Relaxed structures: LiSr2ReO6

In LiSr2ReO6, every Sr atom was replaced by Ca, Ba or Pb. Each began in the structure of LiSr2ReO6, and the atoms and the lattice relaxed within its symmetry.

LiCa2ReO6 (Fm-3m), unstable to distortion according to a learned potential, relaxed in r2SCAN:
{"group": "Fm-3m", "cell": {"a": 7.659}, "sites": [["Ca", "8c", 0.25, 0.25, 0.25], ["Li", "4b", 0, 0, 0.5], ["O", "24e", 0, 0, 0.2428], ["Re", "4a", 0, 0, 0]]}

LiBa2ReO6 (Fm-3m), relaxed in r2SCAN:
{"group": "Fm-3m", "cell": {"a": 8.123}, "sites": [["Ba", "8c", 0.25, 0.25, 0.25], ["Li", "4b", 0, 0, 0.5], ["O", "24e", 0, 0, 0.2315], ["Re", "4a", 0, 0, 0]]}

LiBa2ReO6 (Fm-3m), relaxed in PBEsol:
{"group": "Fm-3m", "cell": {"a": 8.055}, "sites": [["Ba", "8c", 0.25, 0.25, 0.25], ["Li", "4b", 0, 0, 0.5], ["O", "24e", 0, 0, 0.2335], ["Re", "4a", 0, 0, 0]]}

LiPb2ReO6 (Fm-3m), unstable to distortion according to a learned potential, relaxed in r2SCAN:
{"group": "Fm-3m", "cell": {"a": 7.919}, "sites": [["Li", "4b", 0, 0, 0.5], ["O", "24e", 0, 0, 0.2368], ["Pb", "8c", 0.25, 0.25, 0.25], ["Re", "4a", 0, 0, 0]]}

LiBa2ReO6 (Fm-3m), held on the lattice of LiSr2ReO6, relaxed in r2SCAN:
{"group": "Fm-3m", "cell": {"a": 7.848}, "sites": [["Ba", "8c", 0.25, 0.25, 0.25], ["Li", "4b", 0, 0, 0.5], ["O", "24e", 0, 0, 0.2376], ["Re", "4a", 0, 0, 0]]}

LiBa2ReO6 (Fm-3m), held on the lattice of LiSr2ReO6, relaxed in PBEsol:
{"group": "Fm-3m", "cell": {"a": 7.808}, "sites": [["Ba", "8c", 0.25, 0.25, 0.25], ["Li", "4b", 0, 0, 0.5], ["O", "24e", 0, 0, 0.2391], ["Re", "4a", 0, 0, 0]]}
